Computed properties of MgHgZn6SeSTe6 (Cm)

This crystal was modelled from CdZn3SeTe3 (R3m; itself made from ZnTe by substitution) by replacing 50% of the Se by S in an ordered pattern, then replacing Cd by Mg, then replacing 50% of the Mg by Hg in an ordered pattern.

We optimised the atoms and lattice with plane-wave HSE06 in VASP, keeping the symmetry. For comparison we relaxed it with r2SCAN (VASP).

Computing times, on virtual CPUs of a shared Intel Xeon server
Method | k-points | One run
HSE06 (VASP) | 3×2×3 | 9.4 min on 16 CPUs
r2SCAN (VASP) | 6×4×6 | 7.2 min on 16 CPUs
HSE12 (VASP) | 3×2×3 | 6.8 min on 16 CPUs
One run is the wall time to compute the 16-atom cell from scratch, at fixed geometry with those k-points, plus any analysis of its bands, orbitals and charges, which differs between methods. Semilocal runs correct the energies, forces and stresses of HSE06 (VASP) for a coarse k-mesh, and a single run's time leaves them out.

Spin-orbit coupling is left out of the properties listed below, though the crystal holds Hg and Te. The formation energy's elemental references include the S8 molecule. The HSE06 k-mesh is coarse, which can put its gap about 0.1 eV off.

The crystal is monoclinic (Cm). Its primitive cell in POSCAR format:
MgHgZn6SeSTe6
1.0
-4.3126 0 0
0 -7.4579 0.0013
2.1563 1.2405 14.0365
Zn S Se Hg Mg Te
6 1 1 1 1 6
Direct
0.4366 0.8173 0.8731
0.9393 0.3073 0.8786
0.1941 0.0634 0.3882
0.6895 0.5619 0.379
0.0638 0.6893 0.1276
0.5658 0.1856 0.1316
0.278 0.0853 0.556
0.7769 0.6013 0.5538
0.3087 0.4316 0.6174
0.8022 0.9475 0.6045
0.4084 0.4676 0.8168
0.903 0.9688 0.806
0.1583 0.7208 0.3165
0.6604 0.2159 0.3208
0.0338 0.3424 0.0675
0.5313 0.8441 0.0626

Property | HSE06 | r2SCAN
Band gap (eV) | 1.55 | 1.11
Formation energy (eV/atom) | −0.677 | −0.649
Volume per atom (Å³) | 28.22 | 27.92

In HSE06 the gap is direct in this ordered cell; the valence edge is mainly Te p. Local-orbital LDA in the program GPAW disagrees on the band gap, giving 0.56 eV. N12 in the program VASP disagrees on the formation energy, giving −0.461 eV/atom.

At 0 K, the machine-learned potential SevenNet-l3i5 finds no imaginary vibration in a supercell of 32 atoms.